Relaxed structures: NbMo2Se4Te2

One point defect at a time was put into a sheet of NbMo2Se4Te2: Te-on-Se antisite (next to 2 Mo and 1 Nb); Mo vacancy (next to 6 Se); Te vacancy. The perfect cell has 27 atoms. Its lattice was held, and the atoms relaxed.

A sheet of NbMo2Se4Te2, relaxed in r2SCAN:
27
Lattice="1.9102 -9.8935 0 7.8618 6.6491 0 0 0 16.6945" pbc="T T F"
Te 2.526 -8.064 6.421
Te 1.889 -4.766 6.421
Te 1.252 -1.469 6.421
Se 5.264 -5.825 6.69
Se 7.771 -3.631 6.705
Se 4.628 -2.527 6.69
Se 7.134 -0.333 6.705
Se 3.991 0.771 6.69
Se 6.498 2.965 6.705
Nb 3.321 -6.2 8.346
Mo 5.888 -3.994 8.346
Nb 2.684 -2.903 8.346
Mo 8.382 -1.802 8.346
Mo 5.251 -0.697 8.346
Nb 2.047 0.395 8.346
Mo 7.745 1.495 8.346
Mo 4.614 2.601 8.346
Mo 7.108 4.793 8.346
Se 5.264 -5.825 10.001
Se 7.771 -3.631 9.986
Se 4.628 -2.527 10.001
Se 7.134 -0.333 9.986
Se 3.991 0.771 10.001
Se 6.498 2.965 9.986
Te 2.526 -8.064 10.27
Te 1.889 -4.766 10.27
Te 1.252 -1.469 10.27

A sheet of NbMo2Se4Te2, relaxed in PBEsol:
27
Lattice="1.8697 -9.6834 0 7.7358 6.5158 0 0 0 16.6945" pbc="T T F"
Te 2.475 -7.893 6.406
Te 1.851 -4.665 6.406
Te 1.228 -1.437 6.406
Se 5.167 -5.699 6.675
Se 7.638 -3.547 6.695
Se 4.544 -2.471 6.675
Se 7.015 -0.32 6.695
Se 3.921 0.757 6.675
Se 6.391 2.908 6.695
Nb 3.261 -6.067 8.346
Mo 5.78 -3.906 8.346
Nb 2.638 -2.839 8.346
Mo 8.254 -1.754 8.346
Mo 5.157 -0.678 8.346
Nb 2.015 0.389 8.346
Mo 7.631 1.473 8.346
Mo 4.534 2.549 8.346
Mo 7.008 4.701 8.346
Se 5.167 -5.699 10.016
Se 7.638 -3.547 9.996
Se 4.544 -2.471 10.016
Se 7.015 -0.32 9.996
Se 3.921 0.757 10.016
Se 6.391 2.908 9.996
Te 2.475 -7.893 10.286
Te 1.851 -4.665 10.286
Te 1.228 -1.437 10.286

A neutral Te-on-Se antisite (next to 2 Mo and 1 Nb) in a sheet of NbMo2Se4Te2, 27-atom cell, relaxed in r2SCAN:
27
Lattice="1.9102 -9.8935 0 7.8618 6.6491 0 0 0 16.6945" pbc="T T F"
Te 2.513 -8.038 6.44
Te 1.889 -4.767 6.351
Te 1.25 -1.498 6.44
Se 5.272 -5.835 6.679
Se 7.775 -3.63 6.69
Se 4.631 -2.515 6.679
Se 7.132 -0.317 6.682
Se 6.502 2.949 6.682
Se 3.98 0.768 6.757
Nb 3.311 -6.096 8.327
Mo 5.88 -3.996 8.325
Nb 2.714 -3.004 8.327
Mo 8.367 -1.776 8.324
Mo 7.763 1.499 8.336
Mo 7.104 4.763 8.324
Mo 5.288 -0.709 8.356
Nb 1.962 0.379 8.351
Mo 4.644 2.627 8.356
Se 5.263 -5.806 9.99
Se 7.777 -3.63 9.958
Se 4.634 -2.546 9.99
Se 7.162 -0.327 9.992
Se 6.525 2.969 9.992
Te 2.493 -8.025 10.218
Te 1.236 -1.517 10.218
Te 3.98 0.769 10.237
Te 1.898 -4.765 10.307

A neutral Te-on-Se antisite (next to 2 Mo and 1 Nb) in a sheet of NbMo2Se4Te2, 27-atom cell, relaxed in PBEsol:
27
Lattice="1.8697 -9.6834 0 7.7358 6.5158 0 0 0 16.6945" pbc="T T F"
Te 2.467 -7.869 6.411
Te 1.85 -4.665 6.35
Te 1.23 -1.461 6.411
Se 5.178 -5.702 6.659
Se 7.647 -3.546 6.68
Se 4.553 -2.463 6.659
Se 7.007 -0.308 6.679
Se 3.901 0.753 6.733
Se 6.388 2.894 6.679
Nb 3.268 -5.991 8.328
Mo 5.781 -3.906 8.326
Nb 2.672 -2.906 8.328
Mo 8.245 -1.735 8.325
Mo 7.644 1.476 8.336
Mo 7.007 4.68 8.325
Mo 5.175 -0.693 8.352
Nb 1.942 0.375 8.356
Mo 4.545 2.569 8.352
Se 5.167 -5.674 10.01
Se 7.648 -3.545 9.97
Se 4.553 -2.493 10.01
Se 7.034 -0.316 9.994
Se 6.411 2.912 9.994
Te 2.446 -7.853 10.251
Te 1.857 -4.664 10.308
Te 1.216 -1.485 10.251
Te 3.905 0.754 10.254

A neutral Mo vacancy (next to 6 Se) in a sheet of NbMo2Se4Te2, 27-atom cell, relaxed in r2SCAN:
26
Lattice="1.9102 -9.8935 0 7.8618 6.6491 0 0 0 16.6945" pbc="T T F"
Te 1.898 -4.751 6.392
Te 1.267 -1.48 6.392
Te 2.488 -8.072 6.477
Se 5.227 -5.817 6.728
Se 7.753 -3.644 6.687
Se 4.6 -2.533 6.688
Se 7.113 -0.327 6.687
Se 3.959 0.749 6.728
Se 6.626 2.99 6.772
Nb 3.321 -6.164 8.346
Mo 5.877 -3.994 8.346
Nb 2.67 -2.905 8.346
Mo 8.343 -1.81 8.346
Mo 5.242 -0.701 8.346
Nb 2.061 0.361 8.346
Mo 7.805 1.466 8.346
Mo 7.153 4.843 8.346
Se 6.626 2.99 9.919
Se 5.227 -5.817 9.963
Se 7.753 -3.644 10.004
Se 4.6 -2.533 10.003
Se 7.113 -0.327 10.004
Se 3.959 0.749 9.963
Te 2.488 -8.072 10.214
Te 1.898 -4.751 10.299
Te 1.267 -1.48 10.299

A neutral Mo vacancy (next to 6 Se) in a sheet of NbMo2Se4Te2, 27-atom cell, relaxed in PBEsol:
26
Lattice="1.8697 -9.6834 0 7.7358 6.5158 0 0 0 16.6945" pbc="T T F"
Te 2.432 -7.901 6.447
Te 1.862 -4.659 6.374
Te 1.24 -1.438 6.374
Se 5.158 -5.734 6.725
Se 7.623 -3.557 6.666
Se 4.515 -2.476 6.7
Se 6.997 -0.317 6.666
Se 3.899 0.787 6.725
Se 6.477 2.925 6.782
Nb 3.27 -6.053 8.346
Mo 5.804 -3.921 8.346
Nb 2.586 -2.849 8.346
Mo 8.21 -1.763 8.346
Mo 5.174 -0.656 8.346
Nb 2.028 0.38 8.346
Mo 7.685 1.428 8.346
Mo 7.041 4.764 8.346
Se 6.477 2.925 9.91
Se 5.158 -5.734 9.966
Se 7.623 -3.557 10.025
Se 4.515 -2.476 9.991
Se 6.997 -0.317 10.025
Se 3.899 0.787 9.966
Te 2.432 -7.901 10.244
Te 1.862 -4.659 10.317
Te 1.24 -1.438 10.317

A neutral Te vacancy in a sheet of NbMo2Se4Te2, 27-atom cell, relaxed in r2SCAN:
26
Lattice="1.9102 -9.8935 0 7.8618 6.6491 0 0 0 16.6945" pbc="T T F"
Te 2.525 -8.064 6.246
Te 1.9 -4.808 6.493
Te 1.247 -1.426 6.493
Se 5.242 -5.815 6.735
Se 7.748 -3.615 6.666
Se 7.119 -0.356 6.666
Se 3.974 0.753 6.735
Se 6.504 2.966 6.722
Se 4.593 -2.534 6.763
Mo 8.459 -1.788 8.234
Mo 7.774 1.443 8.329
Mo 4.602 2.599 8.349
Mo 7.116 4.853 8.329
Nb 3.297 -6.425 8.354
Mo 5.92 -3.975 8.387
Nb 2.605 -2.918 8.428
Mo 5.288 -0.703 8.387
Nb 1.942 0.595 8.354
Se 5.223 -5.848 9.989
Se 7.86 -3.543 9.968
Se 4.63 -2.527 10.02
Se 7.249 -0.381 9.968
Se 3.944 0.776 9.989
Se 6.533 2.972 9.962
Te 1.913 -4.942 10.227
Te 1.209 -1.297 10.227

A neutral Te vacancy in a sheet of NbMo2Se4Te2, 27-atom cell, relaxed in PBEsol:
26
Lattice="1.8697 -9.6834 0 7.7358 6.5158 0 0 0 16.6945" pbc="T T F"
Te 2.459 -7.895 6.243
Te 1.864 -4.718 6.45
Te 1.22 -1.383 6.45
Se 5.151 -5.688 6.717
Se 7.608 -3.533 6.667
Se 4.507 -2.478 6.748
Se 6.992 -0.344 6.667
Se 3.91 0.741 6.717
Se 6.399 2.91 6.704
Mo 8.317 -1.742 8.249
Mo 7.657 1.432 8.325
Mo 7.017 4.749 8.325
Nb 3.251 -6.259 8.357
Mo 5.803 -3.895 8.386
Nb 2.565 -2.853 8.42
Mo 5.182 -0.68 8.386
Nb 1.934 0.564 8.357
Mo 4.532 2.549 8.35
Se 5.13 -5.728 10.016
Se 7.719 -3.471 9.985
Se 4.537 -2.472 10.037
Se 7.118 -0.361 9.985
Se 3.876 0.77 10.016
Se 6.433 2.916 9.973
Te 1.881 -4.829 10.248
Te 1.195 -1.274 10.248
